Crystal record: Ge3SiC (Cm)

This crystal was built from Ge3Si2 (Cm; itself made from Ge by substitution) by replacing 50% of the Si by C in an ordered pattern.

GPAW relaxed the cell in LDA, with GPAW's LDA PAW data sets, plane waves to 500 eV, Gaussian smearing of 0.1 eV. A copy was also relaxed with the machine-learned potential PET-OMat-S.

Computing times, on virtual CPUs of a shared server
Method | k-points | One run
LDA (GPAW) | 8×6×8 | 3.3 min on 8 CPUs
PET-OMat-S | n/a | under 1 s on 1 CPU
One run is the wall time to compute the 10-atom cell from scratch, at fixed geometry with those k-points, plus any analysis of its bands, orbitals and charges, which differs between methods.

The density of states is a broadened average over interpolated bands, and can be 20% or more from the value at the Fermi level itself. The formation energy's elemental references include diamond-cubic C.

{"space_group": "Cm (No. 8)", "abc_angstrom": [18.815, 3.617, 5.172], "angles": [90, 105.46, 90], "sites": [["C", "2a", 0.9998, 0, 0.9753], ["Si", "2a", 0.3888, 0, 0.3639], ["C", "2a", 0.3, 0, 0.0842], ["Si", "2a", 0.2126, 0, 0.1966], ["Ge", "2a", 0.4912, 0, 0.1711], ["Ge", "2a", 0.9083, 0, 0.6693], ["Ge", "2a", 0.8063, 0, 0.8802], ["Ge", "2a", 0.7081, 0, 0.4748], ["Ge", "2a", 0.5915, 0, 0.5686], ["Ge", "2a", 0.0934, 0, 0.866]]}

At 0 K, PET-OMat-S finds no imaginary vibration in a supercell of 80 atoms. In LDA it is unstable against its elements.

Method | Formation energy (eV/atom) | Volume per atom (Å³) | Bulk modulus (GPa) | Density of states within 0.4 eV of E_F (states/eV per atom)
LDA | 0.318 | 16.96 | n/a | 0.08
PET-OMat-S | 0.309 | 17.77 | 90 | n/a

It has no band gap in LDA.